Relaxed structures: Mg2La3Ag

Films of Mg2La3Ag were cut with (110) or (101) faces. Each has the bulk's composition, and bare surfaces. Indices refer to the conventional cell of the ordered crystal (P4/mmm). On the cubic axes of the simpler crystal in which Mg and Ag aren't told apart, (110) is of the type {110} and (101) is of the type {310}. The in-plane lattice was held at the bulk's, and all atoms relaxed.

Mg2La3Ag (P4/mmm), relaxed in PBEsol (our DFT code):
{"group": "P4/mmm", "cell": {"a": 3.887, "c": 11.358}, "sites": [["Ag", "1d", 0.5, 0.5, 0.5], ["La", "1a", 0, 0, 0], ["La", "2g", 0, 0, 0.3453], ["Mg", "2h", 0.5, 0.5, 0.1693]]}

Mg2La3Ag (P4/mmm), relaxed in SG4 (VASP):
{"group": "P4/mmm", "cell": {"a": 3.888, "c": 11.392}, "sites": [["Ag", "1d", 0.5, 0.5, 0.5], ["La", "1a", 0, 0, 0], ["La", "2g", 0, 0, 0.3452], ["Mg", "2h", 0.5, 0.5, 0.1694]]}

The (110) surface of Mg2La3Ag (P4/mmm), 11.0 Å film, relaxed in r2SCAN (our DFT code):
24
Lattice="11.6219 0 0 0 5.575 0 0 0 21.2472" pbc="T T F"
La 0 2.788 6.333
La 4.068 2.788 6.461
La 7.554 2.788 6.461
Mg 1.922 0 6.611
Mg 9.7 0 6.611
Ag 5.811 0 6.777
Mg 1.929 2.788 9.036
Mg 9.693 2.788 9.036
Ag 5.811 2.788 9.09
La 0 0 9.42
La 3.944 0 9.374
La 7.678 0 9.374
La 0 2.788 11.828
La 3.944 2.788 11.873
La 7.678 2.788 11.873
Mg 1.929 0 12.211
Ag 5.811 0 12.157
Mg 9.693 0 12.211
Ag 5.811 2.788 14.471
Mg 1.922 2.788 14.637
Mg 9.7 2.788 14.637
La 4.068 0 14.786
La 7.554 0 14.786
La 0 0 14.914

The (110) surface of Mg2La3Ag (P4/mmm), 11.0 Å film, relaxed in PBEsol (our DFT code):
24
Lattice="11.357 0 0 0 5.4974 0 0 0 21.2472" pbc="T T F"
La 0 2.749 6.408
La 3.965 2.749 6.49
La 7.392 2.749 6.49
Mg 1.917 0 6.669
Mg 9.44 0 6.669
Ag 5.679 0 6.815
Mg 1.899 2.749 9.08
Ag 5.679 2.749 9.069
Mg 9.458 2.749 9.08
La 0 0 9.411
La 3.895 0 9.418
La 7.462 0 9.418
La 0 2.749 11.836
La 3.895 2.749 11.83
La 7.462 2.749 11.83
Mg 1.899 0 12.167
Ag 5.679 0 12.178
Mg 9.458 0 12.167
Ag 5.679 2.749 14.432
Mg 1.917 2.749 14.578
Mg 9.44 2.749 14.578
La 0 0 14.839
La 3.965 0 14.758
La 7.392 0 14.758

The (110) surface of Mg2La3Ag (P4/mmm), 11.0 Å film, relaxed in SG4 (VASP):
24
Lattice="11.3914 0 0 0 5.4992 0 0 0 21.2472" pbc="T T F"
La 0 2.75 6.382
La 3.971 2.75 6.471
La 7.421 2.75 6.471
Mg 1.923 0 6.69
Mg 9.469 0 6.69
Ag 5.696 0 6.833
Ag 5.696 2.75 9.04
Mg 1.904 2.75 9.059
Mg 9.487 2.75 9.059
La 0 0 9.425
La 3.911 0 9.432
La 7.48 0 9.432
La 0 2.75 11.822
La 3.911 2.75 11.815
La 7.48 2.75 11.815
Mg 1.904 0 12.188
Ag 5.696 0 12.208
Mg 9.487 0 12.188
Ag 5.696 2.75 14.415
Mg 1.923 2.75 14.557
Mg 9.469 2.75 14.557
La 3.971 0 14.776
La 7.421 0 14.776
La 0 0 14.865

The (101) surface of Mg2La3Ag (P4/mmm), 11.0 Å film, relaxed in r2SCAN (our DFT code):
18
Lattice="12.2722 0 0 0 3.9421 0 0 0 22.8909" pbc="T T F"
Mg 2.088 1.971 6.434
La 6.757 0 6.697
La 11.18 0 7.486
Ag 4.756 1.971 8.023
Mg 8.634 1.971 8.778
La 2.448 0 9.115
Mg 12.038 1.971 10.031
La 6.068 0 10.285
La 9.689 0 11.445
Ag 3.553 1.971 11.445
La 1.037 0 12.606
Mg 7.34 1.971 12.86
La 4.658 0 13.776
Mg 10.743 1.971 14.113
Ag 2.349 1.971 14.868
La 8.198 0 15.405
La 0.348 0 16.194
Mg 5.017 1.971 16.457

The (101) surface of Mg2La3Ag (P4/mmm), 11.0 Å film, relaxed in PBEsol (our DFT code):
18
Lattice="12.0038 0 0 0 3.8872 0 0 0 22.8909" pbc="T T F"
Mg 2.019 1.944 6.516
La 6.642 0 6.744
La 10.938 0 7.551
Ag 4.668 1.944 8.054
Mg 8.435 1.944 8.845
La 2.401 0 9.164
Mg 11.792 1.944 10.074
La 5.917 0 10.285
La 9.477 0 11.445
Ag 3.475 1.944 11.445
La 1.033 0 12.606
Mg 7.162 1.944 12.817
La 4.549 0 13.727
Mg 10.519 1.944 14.046
Ag 2.282 1.944 14.837
La 8.015 0 15.34
La 0.308 0 16.146
Mg 4.931 1.944 16.375

The (101) surface of Mg2La3Ag (P4/mmm), 11.0 Å film, relaxed in SG4 (VASP):
18
Lattice="12.0368 0 0 0 3.8885 0 0 0 22.8909" pbc="T T F"
Mg 2.049 1.944 6.505
La 6.626 0 6.737
La 10.955 0 7.521
Ag 4.686 1.944 8.092
Mg 8.445 1.944 8.832
La 2.403 0 9.159
Mg 11.812 1.944 10.048
La 5.939 0 10.311
La 9.503 0 11.445
Ag 3.485 1.944 11.445
La 1.03 0 12.58
Mg 7.194 1.944 12.843
La 4.566 0 13.732
Mg 10.561 1.944 14.059
Ag 2.283 1.944 14.799
La 8.051 0 15.37
La 0.343 0 16.154
Mg 4.92 1.944 16.386
